Relaxed structures: LiTaO3

In LiTaO3, every Li atom was replaced by K, Cu or Ag. Each began in the structure of LiTaO3, and the atoms and the lattice relaxed within its symmetry.

AgTaO3 (Cmcm), relaxed in PBE:
{"group": "Cmcm", "cell": {"a": 7.538, "b": 8.352, "c": 5.652}, "sites": [["Ag", "4b", 0, 0.5, 0], ["O", "4c", 0, 0.2908, 0.75], ["O", "8e", 0.1661, 0, 0], ["Ta", "4c", 0, 0.0731, 0.75]]}
